Na2LiCr4O8 (Pmmn)

The starting structure is that of Na3Co4O8 (Pmmn), with Co replaced by Cr, and the Na on one of its sites replaced by Li.

Method
VASP relaxed the atoms and the lattice in PBE+U, with PBE PAW potentials (Li_sv, O, Na_pv, Cr_pv), a 520 eV cutoff, Gaussian smearing of 0.05 eV, U = 3.7 eV on Cr d and 8×2×2 k-points along the computed cell's own vectors. r2SCAN was run once at that geometry, with no U, from the same starting spins. Its potential for Cr has the 3p shell in the core. The spins are collinear and spin–orbit coupling is left out, so no moment has an orbital part. An atom's moment is the part within a sphere round it, so the atoms' moments needn't add up to the cell's. In a test, such moments on V to Ni lay typically 0.2 to 0.4 μB from measured ordered moments. In a test, a search of spin orders like the one below ended with antiparallel spins for three in four known antiferromagnets, and with parallel ones for seven in eight ferromagnets.

Computing times, on virtual CPUs of a shared Intel Xeon server
Method | k-points | Work | Runs | Total CPU time
PBE+U (VASP) | 8×2×2 | 1 cell of 30 atoms, relaxed | 5 | 5 h
r2SCAN (VASP) | 8×2×2 | 1 cell of 30 atoms, fixed geometry | 1 | 99 min
A total includes any relaxation, mostly from another method's geometry, and further runs for band edges, spin states, other properties or references, whose cells and meshes can differ.

In a metal, r2SCAN tends to overstate moments. The PBE+U formation energy is against the pure elements, each relaxed by the same method but with no U on Cr. It includes the fitted corrections of Wang et al. (2021) that the Materials Project uses: −0.687 eV for each O and −1.999 eV for each Cr. In a test on known compounds, such values lay typically 0.05 eV per atom from measured enthalpies, and over 0.18 in one case of ten. It doesn't show whether the crystal is stable against other compounds.

Structure
The crystal is orthorhombic, Pmmn (No. 59, origin choice 1), with a = 3.005 Å, b = 10.818 Å, c = 10.228 Å. These and the sites are of the conventional cell, and the computed one has 30 atoms.

Element | Site | Position | Spin moment in PBE+U (μB) | Spin moment in r2SCAN (μB)
Li | 2b | 0, 1/2, 0.3295 | 0.00 | 0.00
O | 4e | 0, 0.1634, 0.2945 | −0.08 | −0.03
O | 4e | 0, 0.1452, 0.7902 | −0.06 | −0.02
O | 4e | 0, 0.3518, 0.4609 | −0.06 | −0.02
O | 4e | 0, 0.3419, 0.9554 | −0.08 | −0.03
Na | 2b | 1/2, 0, 0.3485 | 0.00 | 0.00
Na | 2a | 0, 0, 0.9770 | 0.00 | 0.00
Cr | 4e | 0, 0.2534, 0.1273 | 2.81 | 2.72
Cr | 4e | 0, 0.2415, 0.6226 | 2.85 | 2.75

Results
Property | Method and value
Net spin moment of the 30-atom cell | PBE+U gives 22.00 μB, r2SCAN gives 22.00 μB
Formation energy | PBE+U gives −2.226 eV/atom
Volume | PBE+U gives 11.08 Å³ per atom

In PBE+U the state given has parallel spins, and no gap or one of under 0.1 eV. Its spins started with sizes of 4 μB on Cr. The crystal was first relaxed from a start with parallel spins, and two other patterns of signs were then tried at that geometry. The first state is the one given. The nearest other had antiparallel spins that cancel, and lay 4 meV per atom of Cr above it. So small a difference leaves the true order open. The relaxation kept the symmetry of the atoms and their starting spins. Any distortions of under 0.02 Å were then averaged out.